Relaxed structures: Mn7CdO12

One point defect at a time was put into Mn7CdO12: O vacancy; Mn vacancy (6-fold site). The perfect cell has 40 atoms. Its lattice was held, and the atoms relaxed.

Mn7CdO12 (Im-3), spin-polarized, relaxed in r2SCAN:
{"group": "Im-3", "cell": {"a": 7.356}, "sites": [["Cd", "2a", 0, 0, 0], ["Mn", "6b", 0, 0, 0.5], ["Mn", "8c", 0.25, 0.25, 0.25], ["O", "24g", 0, 0.1788, 0.3096]]}

Mn7CdO12 (Im-3), spin-polarized, relaxed in PBEsol:
{"group": "Im-3", "cell": {"a": 7.313}, "sites": [["Cd", "2a", 0, 0, 0], ["Mn", "6b", 0, 0, 0.5], ["Mn", "8c", 0.25, 0.25, 0.25], ["O", "24g", 0, 0.1787, 0.3094]]}

Mn7CdO12 (Im-3), spin-polarized, relaxed in r2SCAN+rVV10:
{"group": "Im-3", "cell": {"a": 7.336}, "sites": [["Cd", "2a", 0, 0, 0], ["Mn", "6b", 0, 0, 0.5], ["Mn", "8c", 0.25, 0.25, 0.25], ["O", "24g", 0, 0.1789, 0.3094]]}

A neutral O vacancy in Mn7CdO12 (Im-3), 40-atom cell, spin-polarized, relaxed in r2SCAN:
39
Lattice="0 -6.0064 -4.2471 5.2017 -3.0032 4.2471 -5.2017 -3.0032 4.2471" pbc="T T T"
O -0.883 -4.719 -2.184
Mn -2.598 -7.499 -2.114
O -0.675 -7.447 -2.132
Mn 2.576 -7.426 -2.095
Mn 0.039 -3.044 -2.104
Mn 0.019 -6.01 -1.055
O -0.938 -2.426 -0.567
O -2.643 -8.583 -0.525
O 3.605 -6.98 -0.52
Mn 2.609 -4.607 -0.062
O 0.955 -7.342 0.012
Mn -2.594 -4.484 0.023
O 0.714 -4.538 0.007
O -1.579 -6.081 0.137
O -4.26 -6.668 0.574
O 1.521 -1.824 0.574
Mn -2.593 -7.518 1.078
Mn 2.616 -7.528 1.076
Mn 0.002 -2.975 1.054
O -0.953 -8.444 1.569
O 2.528 -5.643 1.561
O -1.634 -3.937 1.586
Cd -0.018 -5.974 2.125
O -4.264 -4.346 2.149
O 3.606 -3.154 2.187
O 1.65 -8.058 2.694
O -2.576 -6.437 2.693
O 0.922 -3.615 2.656
Mn 0.023 -9.024 3.193
Mn -2.623 -4.491 3.198
Mn 2.604 -4.511 3.158
O -0.669 -7.489 4.172
O 1.58 -5.859 4.162
O -0.946 -4.694 4.18
Mn -0.019 -3.009 4.22
Cd 5.152 -2.994 4.193
O 2.673 -3.408 4.795
Mn -0.018 -6.025 5.299
O 0.681 -4.558 6.422

A neutral O vacancy in Mn7CdO12 (Im-3), 40-atom cell, spin-polarized, relaxed in PBEsol:
39
Lattice="0 -5.9711 -4.2222 5.1712 -2.9856 4.2222 -5.1712 -2.9856 4.2222" pbc="T T T"
O -0.883 -4.695 -2.179
O -0.67 -7.415 -2.13
Mn 2.559 -7.379 -2.084
Mn 0.05 -3.034 -2.084
Mn 0.005 -5.981 -1.047
O -0.931 -2.413 -0.565
O -2.629 -8.546 -0.53
O 3.56 -6.907 -0.524
Mn 2.593 -4.596 -0.074
O 0.948 -7.299 0.01
Mn -2.581 -4.453 0.023
O 0.704 -4.51 0.003
O -1.572 -6.051 0.129
O -4.239 -6.633 0.562
O 1.518 -1.814 0.576
Mn 0.007 -2.966 1.047
Mn -2.573 -7.47 1.058
Mn 2.596 -7.478 1.072
O -0.949 -8.394 1.559
O 2.505 -5.601 1.557
O -1.618 -3.924 1.578
Cd -0.007 -5.944 2.123
O -4.24 -4.323 2.136
Mn -2.585 -1.508 2.101
O 3.589 -3.113 2.194
O 0.922 -3.598 2.643
O 1.63 -7.992 2.678
O -2.565 -6.398 2.672
Mn 2.595 -4.479 3.142
Mn 0.022 -8.965 3.174
Mn -2.604 -4.473 3.179
O -0.667 -7.432 4.146
O 1.579 -5.818 4.153
O -0.936 -4.671 4.16
Mn -0.012 -2.998 4.199
Cd 5.134 -2.972 4.186
O 2.658 -3.386 4.766
Mn -0.02 -5.989 5.277
O 0.675 -4.53 6.385

A neutral O vacancy in Mn7CdO12 (Im-3), 40-atom cell, spin-polarized, relaxed in r2SCAN+rVV10:
39
Lattice="0 -5.9901 -4.2356 5.1875 -2.995 4.2356 -5.1875 -2.995 4.2356" pbc="T T T"
O -0.883 -4.707 -2.179
Mn -2.589 -7.478 -2.106
O -0.669 -7.429 -2.128
Mn 2.566 -7.4 -2.09
Mn 0.035 -3.032 -2.101
Mn 0.025 -5.993 -1.056
O -2.636 -8.565 -0.522
O 3.597 -6.96 -0.516
Mn 2.603 -4.59 -0.058
O 0.955 -7.32 0.014
Mn -2.586 -4.474 0.022
O 0.71 -4.523 0.01
O -1.574 -6.069 0.134
O -4.249 -6.65 0.57
O 1.515 -1.821 0.568
Mn -2.59 -7.503 1.079
Mn 2.609 -7.507 1.073
Mn 0.002 -2.969 1.051
O -0.95 -8.42 1.569
O 2.522 -5.628 1.559
O -1.627 -3.928 1.583
Cd -0.019 -5.963 2.114
O 3.595 -3.145 2.18
O 0.921 -3.606 2.648
O 1.644 -8.037 2.684
O -2.568 -6.415 2.686
Mn 0.023 -9.001 3.185
Mn -2.616 -4.48 3.188
Mn 2.596 -4.498 3.15
O 4.249 -5.413 3.671
O -0.665 -7.468 4.162
O 1.574 -5.842 4.151
O -0.944 -4.682 4.17
Mn -0.018 -3.001 4.209
Cd 5.138 -2.987 4.181
O 2.667 -3.398 4.781
Mn -0.018 -6.007 5.285
O 0.935 -7.326 6.377
O 0.678 -4.546 6.405

A neutral Mn vacancy (6-fold site) in Mn7CdO12 (Im-3), 40-atom cell, spin-polarized, relaxed in r2SCAN:
{"group": "R-3", "cell": {"a": 10.403, "c": 12.741}, "sites": [["Cd", "6c", 0, 0, 0.1957], ["Mn", "3b", 0, 0, 0.5], ["Mn", "9d", 0, 0.5, 0.5], ["Mn", "9e", 0, 0.5, 0], ["Mn", "18f", 0.0066, 0.5065, 0.7433], ["O", "18f", 0.0188, 0.8489, 0.4165], ["O", "18f", 0.0252, 0.8378, 0.9177], ["O", "18f", 0.0402, 0.7752, 0.7074], ["O", "18f", 0.0433, 0.7919, 0.2044]]}

A neutral Mn vacancy (6-fold site) in Mn7CdO12 (Im-3), 40-atom cell, spin-polarized, relaxed in PBEsol:
{"group": "R-3", "cell": {"a": 10.342, "c": 12.667}, "sites": [["Cd", "6c", 0, 0, 0.1966], ["Mn", "3b", 0, 0, 0.5], ["Mn", "9d", 0, 0.5, 0.5], ["Mn", "9e", 0, 0.5, 0], ["Mn", "18f", 0.0067, 0.5075, 0.7428], ["O", "18f", 0.0181, 0.8489, 0.4161], ["O", "18f", 0.0248, 0.8374, 0.9185], ["O", "18f", 0.0403, 0.7757, 0.7073], ["O", "18f", 0.0442, 0.7927, 0.2043]]}

A neutral Mn vacancy (6-fold site) in Mn7CdO12 (Im-3), 40-atom cell, spin-polarized, relaxed in r2SCAN+rVV10:
{"group": "R-3", "cell": {"a": 10.375, "c": 12.707}, "sites": [["Cd", "6c", 0, 0, 0.1983], ["Mn", "3b", 0, 0, 0.5], ["Mn", "9d", 0, 0.5, 0.5], ["Mn", "9e", 0, 0.5, 0], ["Mn", "18f", 0.0073, 0.5072, 0.7431], ["O", "18f", 0.0186, 0.8491, 0.4162], ["O", "18f", 0.0254, 0.8388, 0.9179], ["O", "18f", 0.0401, 0.7753, 0.7076], ["O", "18f", 0.0433, 0.7916, 0.2046]]}
